Relaxed structures: In8Te3Se2S3

In In8Te3Se2S3, every In atom was replaced by Al, Ga or Hg. Each began in the structure of In8Te3Se2S3, and the atoms and the lattice relaxed within its symmetry.

Al8Te3Se2S3 (P4mm), held on the lattice of In8Te3Se2S3, relaxed in PBE (VASP):
{"group": "P4mm", "cell": {"a": 3.623, "c": 30.932}, "sites": [["Al", "1a", 0, 0, 0.0674], ["Al", "1a", 0, 0, 0.2445], ["Al", "1a", 0, 0, 0.3287], ["Al", "1a", 0, 0, 0.543], ["Al", "1a", 0, 0, 0.6273], ["Al", "1a", 0, 0, 0.8151], ["Al", "1a", 0, 0, 0.8989], ["Al", "1a", 0, 0, 0.9832], ["S", "1b", 0.5, 0.5, 0.0786], ["S", "1b", 0.5, 0.5, 0.3484], ["S", "1b", 0.5, 0.5, 0.5234], ["Se", "1b", 0.5, 0.5, 0.7943], ["Se", "1b", 0.5, 0.5, 0.9398], ["Te", "1b", 0.5, 0.5, 0.21], ["Te", "1b", 0.5, 0.5, 0.4359], ["Te", "1b", 0.5, 0.5, 0.6616]]}
